Relaxed structures: Au3Sb2

Films of Au3Sb2 were cut with (0001), (11-20) or (10-11) faces. Each has the bulk's composition, and bare surfaces. The in-plane lattice was held at the bulk's, and all atoms relaxed.

Au3Sb2 (P-3m1), relaxed in PBEsol:
{"group": "P-3m1", "cell": {"a": 3.805, "c": 8.774}, "sites": [["Au", "1a", 0, 0, 0], ["Au", "2d", "1/3", "2/3", 0.4022], ["Sb", "2d", "1/3", "2/3", 0.7929]]}

The (0001) surface of Au3Sb2 (P-3m1), 8.2 Å film, relaxed in PBEsol:
5
Lattice="3.8602 0 0 -1.9301 3.343 0 0 0 19.575" pbc="T T F"
Au 1.93 1.114 6.464
Sb 0 2.229 8.025
Au 0 0 9.788
Sb 1.93 1.114 11.55
Au 0 2.229 13.111

The (11-20) surface of Au3Sb2 (P-3m1), 9.9 Å film, relaxed in PBEsol:
25
Lattice="8.5631 0 0 0 6.686 0 0 0 20.9083" pbc="T T F"
Au 0 3.343 6.513
Sb 2.071 1.352 6.815
Sb 6.492 5.334 6.815
Au 4.995 1.111 7.099
Au 3.568 5.575 7.099
Au 0 0 7.989
Sb 6.958 2.242 8.426
Sb 1.606 4.444 8.426
Au 3.304 2.349 9.024
Au 5.259 4.337 9.024
Sb 1.416 0.864 10.454
Au 5.27 1.052 10.454
Au 0 3.343 10.454
Au 3.293 5.634 10.454
Sb 7.148 5.822 10.454
Au 3.304 2.349 11.884
Au 5.259 4.337 11.884
Sb 6.958 2.242 12.483
Sb 1.606 4.444 12.483
Au 0 0 12.919
Au 4.995 1.111 13.809
Au 3.568 5.575 13.809
Sb 2.071 1.352 14.094
Sb 6.492 5.334 14.094
Au 0 3.343 14.396

The (10-11) surface of Au3Sb2 (P-3m1), 9.5 Å film, relaxed in PBEsol:
15
Lattice="3.8602 0 0 -1.9301 9.19 0 0 0 20.9983" pbc="T T F"
Sb 1.93 8.315 6.87
Au 1.93 1.026 7.449
Sb 0 3.029 7.831
Au 1.93 4.934 7.812
Au 0 6.775 8.137
Au 1.93 8.029 9.723
Sb 1.93 0.652 10.313
Au 0 2.731 10.499
Sb 1.93 4.81 10.685
Au 0 6.622 11.275
Au 1.93 7.876 12.861
Au 1.93 0.528 13.187
Sb 0 2.432 13.167
Au 1.93 4.435 13.55
Sb 0 6.336 14.128
